Magnetic moments of Ba5FeAl8 (C2/m)

The starting structure is that of Sr5Al9 (R-3m), with the Al on one of its sites replaced by Fe, and Sr replaced by Ba.

Method
VASP relaxed the atoms and the lattice in PBE, with PBE PAW potentials (Al, Fe_pv, Ba_sv_GW), a 520 eV cutoff, Gaussian smearing of 0.1 eV and 4×3×4 k-points along the computed cell's own vectors. The spins are collinear and spin–orbit coupling is left out, so no moment has an orbital part. An atom's moment is the part within a sphere round it, so the atoms' moments needn't add up to the cell's. In a test, such moments on V to Ni lay typically 0.2 to 0.4 μB from measured ordered moments. In a test, a search of spin orders like the one below ended with antiparallel spins for three in four known antiferromagnets, and with parallel ones for seven in eight ferromagnets.

Computing times, on virtual CPUs of a shared server
Method | k-points | Work | Runs | Total CPU time
PBE (VASP) | 4×3×4 | 1 cell of 28 atoms, relaxed | 10 | 21 h
A total includes any relaxation, mostly from another method's geometry, and further runs for band edges, spin states, other properties or references, whose cells and meshes can differ.

The relaxed crystal lies within 0.1 Å of the higher symmetry R-3m. In a test of crystals so near a higher symmetry, about one in twenty had stopped over 1 meV per atom short of its minimum. The PBE formation energy is against the pure elements, each relaxed by the same method, and has no fitted corrections. In a test on known compounds, such values lay typically 0.05 eV per atom from measured enthalpies, and over 0.18 in one case of ten. It doesn't show whether the crystal is stable against other compounds.

Structure
The crystal is monoclinic (C2/m). Its 28-atom cell in fractional coordinates:
a, b, c = 6.05, 10.417, 12.685 Å; α, β, γ = 97.93°, 103.8°, 90°
Al 0.3163 0.439 0.6325
Al 0.1837 0.061 0.3675
Al 0.9055 0.1282 0.811
Al 0.1697 0.3892 0.8119
Al 0.6421 0.3892 0.8119
Al 0.8579 0.1108 0.1881
Al 0.5945 0.3718 0.189
Al 0.3303 0.1108 0.1881
Al 0.8163 0.939 0.6325
Al 0.6837 0.561 0.3675
Al 0.4055 0.6282 0.811
Al 0.6697 0.8892 0.8119
Al 0.1421 0.8892 0.8119
Al 0.3579 0.6108 0.1881
Al 0.0945 0.8718 0.189
Al 0.8303 0.6108 0.1881
Fe 0 0 0
Fe 0.5 0.5 0
Ba 0.75 0.25 0.5
Ba 0.1723 0.3911 0.3446
Ba 0.3277 0.1089 0.6554
Ba 0.022 0.341 0.044
Ba 0.478 0.159 0.956
Ba 0.25 0.75 0.5
Ba 0.6723 0.8911 0.3446
Ba 0.8277 0.6089 0.6554
Ba 0.522 0.841 0.044
Ba 0.978 0.659 0.956

Spin moments in μB, in the same order of atoms:
PBE: 0.00 0.00 −0.01 0.01 0.01 −0.01 0.01 −0.01 0.00 0.00 0.01 −0.01 −0.01 0.01 −0.01 0.01 2.51 −2.51 0.00 0.00 0.00 0.01 −0.01 0.00 0.00 0.00 −0.01 0.01

Results
Property | Method and value
Net spin moment of the 28-atom cell | PBE gives 0.00 μB
Formation energy | PBE gives −0.134 eV/atom
Volume | PBE gives 27.45 Å³ per atom

In PBE the state given has antiparallel spins that cancel, and no gap or one of under 0.1 eV. Its spins started with sizes of 3 μB on Fe. The cell was doubled to hold this order. The crystal was first relaxed from a start with parallel spins, and two other patterns of signs were then tried at that geometry. The lower lay 4 meV per atom of Fe below the first state, so it was relaxed in its turn and is the one given. The first had parallel spins, with a net moment of 3.96 μB for this cell. So small a difference leaves the true order open. The relaxation kept the symmetry of the atoms and their starting spins. Any distortions of under 0.02 Å were then averaged out. The crystal started in the space group R-3m and ended in C2/m. That change may belong to this one state at 0 K, and need not be seen in a sample.